Relaxed structures: Sn4PtS9Se

One point defect at a time was put into Sn4PtS9Se: Sn-on-S antisite (site 5 of 9); Sn vacancy (site 3 of 4). The perfect cell has 45 atoms. Its lattice was held, and the atoms relaxed.

Sn4PtS9Se (P3m1), relaxed in r2SCAN+D3(BJ):
{"group": "P3m1", "cell": {"a": 3.65, "c": 29.104}, "sites": [["Pt", "1a", 0, 0, 0.7968], ["S", "1b", "1/3", "2/3", 0.0445], ["S", "1b", "1/3", "2/3", 0.2491], ["S", "1b", "1/3", "2/3", 0.454], ["S", "1b", "1/3", "2/3", 0.6589], ["S", "1b", "1/3", "2/3", 0.8371], ["S", "1c", "2/3", "1/3", 0.1484], ["S", "1c", "2/3", "1/3", 0.3533], ["S", "1c", "2/3", "1/3", 0.5582], ["S", "1c", "2/3", "1/3", 0.7565], ["Se", "1c", "2/3", "1/3", 0.9382], ["Sn", "1a", 0, 0, 0.1988], ["Sn", "1a", 0, 0, 0.4037], ["Sn", "1a", 0, 0, 0.6085], ["Sn", "1a", 0, 0, 0.994]]}

Sn4PtS9Se (P3m1), relaxed in rVV10:
{"group": "P3m1", "cell": {"a": 3.734, "c": 28.542}, "sites": [["Pt", "1a", 0, 0, 0.2037], ["S", "1b", "1/3", "2/3", 0.162], ["S", "1b", "1/3", "2/3", 0.3386], ["S", "1b", "1/3", "2/3", 0.5438], ["S", "1b", "1/3", "2/3", 0.749], ["S", "1b", "1/3", "2/3", 0.9537], ["S", "1c", "2/3", "1/3", 0.2452], ["S", "1c", "2/3", "1/3", 0.4432], ["S", "1c", "2/3", "1/3", 0.6483], ["S", "1c", "2/3", "1/3", 0.8535], ["Se", "1c", "2/3", "1/3", 0.0645], ["Sn", "1a", 0, 0, 0.0062], ["Sn", "1a", 0, 0, 0.391], ["Sn", "1a", 0, 0, 0.5961], ["Sn", "1a", 0, 0, 0.8013]]}

A neutral Sn-on-S antisite (site 5 of 9) in Sn4PtS9Se (P3m1), 45-atom cell, relaxed in r2SCAN+D3(BJ):
45
Lattice="0 6.3215 0 -5.4746 -3.1608 0 0 0 29.1043" pbc="T T T"
Sn -3.617 0.017 0.195
Sn -5.442 3.177 0.194
Sn -1.793 3.177 0.195
Se -5.437 -1.034 1.818
Se -3.613 2.127 1.818
Se -1.787 5.288 1.818
S -5.369 1.112 4.673
S -1.72 1.113 4.673
S -3.543 4.274 4.674
Pt -3.543 0.06 5.845
Pt -5.368 3.22 5.844
Pt -1.718 3.22 5.845
S -5.366 -0.994 7.015
S -3.542 2.168 7.015
S -1.716 5.328 7.015
S -5.309 1.14 9.793
S -1.665 1.15 9.793
S -3.469 4.317 9.801
Sn -5.283 3.269 11.247
Sn -3.482 0.105 11.258
Sn -1.649 3.25 11.258
S -5.3 -0.945 12.752
S -3.467 2.201 12.752
S -1.641 5.372 12.753
Sn -3.159 4.496 15.061
S -2.666 0.678 15.807
S -0.744 3.671 15.807
Sn -0.209 6.199 16.98
Sn -3.773 -0.211 17.847
Sn -2.068 3.156 17.847
S -0.25 1.898 18.977
S -3.954 1.992 18.977
S -1.786 5.289 19.088
S -1.893 1.019 21.963
S -3.713 4.176 21.957
S -0.062 4.169 21.963
Sn -3.711 -0.037 23.429
Sn -1.886 3.123 23.429
Sn -0.059 6.285 23.419
S -3.709 2.076 24.889
S -0.055 2.068 24.889
S -1.879 5.234 24.886
S -5.447 1.067 27.83
S -1.797 1.068 27.83
S -3.622 4.229 27.83

A neutral Sn-on-S antisite (site 5 of 9) in Sn4PtS9Se (P3m1), 45-atom cell, relaxed in rVV10:
45
Lattice="0 6.4679 0 -5.6013 -3.2339 0 0 0 28.5416" pbc="T T T"
Sn -3.673 0.033 0.204
Sn -5.541 3.267 0.199
Sn -1.806 3.267 0.204
Se -5.538 -1.046 1.862
Se -3.673 2.192 1.862
Se -1.802 5.426 1.863
S -5.515 1.121 4.526
S -1.784 1.128 4.526
S -3.646 4.36 4.527
Pt -3.647 0.048 5.713
Pt -5.514 3.282 5.706
Pt -1.78 3.282 5.713
S -5.515 -1.034 6.892
S -3.652 2.206 6.892
S -1.775 5.441 6.893
S -5.467 1.099 9.48
S -1.779 1.181 9.48
S -3.577 4.401 9.486
Sn -3.598 0.07 10.953
Sn -5.45 3.319 10.958
Sn -1.737 3.314 10.953
S -5.417 -0.899 12.557
S -3.485 2.222 12.557
S -1.784 5.436 12.604
Sn -3.599 4.388 14.385
S -3.041 0.496 15.524
S -1.089 3.583 15.524
Sn -0.485 6.186 16.228
Sn -3.8 -0.022 17.799
Sn -1.918 3.185 17.799
S -0.052 1.853 18.708
S -4.021 2.259 18.708
S -1.722 5.472 18.79
S -5.56 1.088 21.517
S -1.835 1.105 21.517
S -3.689 4.336 21.518
Sn -3.69 0.023 23.029
Sn -5.556 3.258 23.009
Sn -1.823 3.257 23.029
S -5.553 -1.06 24.505
S -3.692 2.186 24.505
S -1.81 5.421 24.503
S -5.544 1.107 27.246
S -1.812 1.11 27.246
S -3.675 4.344 27.245

A neutral Sn vacancy (site 3 of 4) in Sn4PtS9Se (P3m1), 45-atom cell, relaxed in r2SCAN+D3(BJ):
44
Lattice="0 6.3215 0 -5.4746 -3.1608 0 0 0 29.1043" pbc="T T T"
Sn -3.488 -0.167 0.146
Sn -5.313 2.994 0.148
Sn -1.663 2.994 0.148
Se -5.313 -1.215 1.773
Se -3.488 1.945 1.773
Se -1.664 5.107 1.773
S -5.316 1.018 4.773
S -1.666 1.018 4.773
S -3.491 4.178 4.774
Pt -3.491 -0.035 5.949
Pt -5.316 3.126 5.949
Pt -1.666 3.126 5.949
S -5.315 -1.087 7.123
S -3.491 2.074 7.123
S -1.667 5.234 7.123
S -5.319 1.132 10.021
S -1.667 1.132 10.021
S -3.493 4.283 10.038
Sn -3.493 0.085 11.486
Sn -5.323 3.239 11.498
Sn -1.664 3.239 11.498
S -5.328 -0.958 12.96
S -1.659 -0.958 12.96
S -3.493 2.175 12.97
S -3.493 -1.858 15.7
S -5.44 1.736 16.378
S -1.545 1.735 16.377
Sn -3.493 0.32 16.683
Sn -3.49 3.824 18.046
S -5.441 2.413 18.34
S -1.54 2.411 18.338
S -3.49 -0.324 19.023
S -5.33 0.759 21.763
S -1.642 0.759 21.763
S -3.486 3.885 21.755
Sn -3.486 -0.297 23.2
Sn -5.317 2.853 23.245
Sn -1.655 2.853 23.245
S -5.29 -1.35 24.696
S -3.486 1.797 24.695
S -1.682 4.971 24.696
S -5.314 0.882 27.778
S -1.662 0.882 27.778
S -3.488 4.042 27.779
